Crystal record: Ti3RuPd4 (P4/mmm)

The starting structure is a calculated one, made by putting other elements into a structure from the Materials Project or the Crystallography Open Database and relaxing it with the learned potential PET-OMat.

How was it computed?
We optimised the atoms and lattice with plane-wave r2SCAN in our DFT code, keeping the symmetry. We then ran PBEsol+SOC (VASP) on the result. For comparison we relaxed it with the hybrid HSE06 (our DFT code) and PBEsol (our DFT code).

Computing times, on virtual CPUs of a shared AMD EPYC server
Method | k-points | One run
r2SCAN (our DFT code) | 12×12×3 | 49 s on 1 CPU
r2SCAN (VASP) | 12×12×3 | not given
PBEsol (our DFT code) | 12×12×3 | 33 s on 1 CPU
PBEsol+SOC (VASP) | 12×12×3 | not given
OFR2 (VASP) | 12×12×3 | not given
r2SCAN+D3(BJ)-ATM (our DFT code) | 12×12×3 | 28 s on 1 CPU
HSE06 (our DFT code) | 10×10×3 | 33 s on 6 CPUs
HSEsol (our DFT code) | 10×10×3 | 34 s on 6 CPUs
PBEsol+DMFT (w2dynamics) | 12×12×4 | not given
One run is the wall time to compute the 8-atom cell from scratch, at fixed geometry with those k-points, plus any analysis of its bands, orbitals and charges, which differs between methods. DMFT's k-points and times are for primitive cells, which can have fewer atoms, and one run covers its bands and all the iterations of its loop.

HSE06 tends to make a metal's bands too wide and its moments too large, so a GGA is often nearer to measurement. The density of states is a broadened average over interpolated bands, and can be 20% or more from the value at the Fermi level itself.

Where are the atoms?
Tetragonal, P4/mmm (No. 123), with a = 3.180 Å, c = 11.887 Å
Ti 1a (0, 0, 0), 2h (1/2, 1/2, 0.3709)
Ru 1b (0, 0, 1/2)
Pd 2g (0, 0, 0.2592), 2h (1/2, 1/2, 0.1170)

What is known of its stability?
At 0 K, PBEsol finds no imaginary vibration at the zone centre.

What does the calculation predict?
Property | Method and value
Formation energy (eV/atom) | r2SCAN gives −0.683, HSE06 gives −0.823, PBEsol gives −0.647
Volume per atom (Å³) | r2SCAN gives 15.02, HSE06 gives 14.94, PBEsol gives 14.72
Bulk modulus (GPa) | PBEsol gives 197
Density of states at E_F (states/eV per atom) | r2SCAN gives 0.49, HSE06 gives 0.34, PBEsol gives 0.56, PBEsol+SOC gives 0.57
Highest phonon at Γ (cm⁻¹) | PBEsol gives 303

It has no band gap in r2SCAN. It has none in HSE06 or HSEsol either. Dynamical mean-field theory (PBEsol+DMFT in w2dynamics; U = 5.1 eV and J = 0.7 eV on Pd d; U = 4.7 eV and J = 0.62 eV on Ru d; U = 3.7 eV and J = 0.57 eV on Ti d) describes the paramagnet at 600 K. Such results depend on U and J. The paramagnet is a Fermi liquid. It has a mass enhancement of 1.1 and no large unscreened d moment.